Relaxed structures: HgZnSTe

In HgZnSTe, every Zn atom was replaced by Cu or Cd. Each began in the structure of HgZnSTe, and the atoms and the lattice relaxed within its symmetry.

HgZnSTe (P-4m2), relaxed in PBE+D3(BJ) (CP2K):
{"group": "P-4m2", "cell": {"a": 4.229, "c": 12.106}, "sites": [["Hg", "2g", 0, 0.5, 0.6522], ["S", "2f", 0.5, 0.5, 0.224], ["Te", "1a", 0, 0, 0], ["Te", "1d", 0, 0, 0.5], ["Zn", "2g", 0, 0.5, 0.128]]}

HgCdSTe (P-4m2), relaxed in PBE+D3(BJ) (CP2K):
{"group": "P-4m2", "cell": {"a": 4.422, "c": 12.381}, "sites": [["Cd", "2g", 0, 0.5, 0.1384], ["Hg", "2g", 0, 0.5, 0.6409], ["S", "2f", 0.5, 0.5, 0.2464], ["Te", "1a", 0, 0, 0], ["Te", "1d", 0, 0, 0.5]]}

HgCdSTe (P-4m2), held on the lattice of HgZnSTe, relaxed in PBE (our DFT code):
{"group": "P-4m2", "cell": {"a": 4.272, "c": 12.251}, "sites": [["Cd", "2g", 0, 0.5, 0.1392], ["Hg", "2g", 0, 0.5, 0.6409], ["S", "2f", 0.5, 0.5, 0.247], ["Te", "1a", 0, 0, 0], ["Te", "1d", 0, 0, 0.5]]}
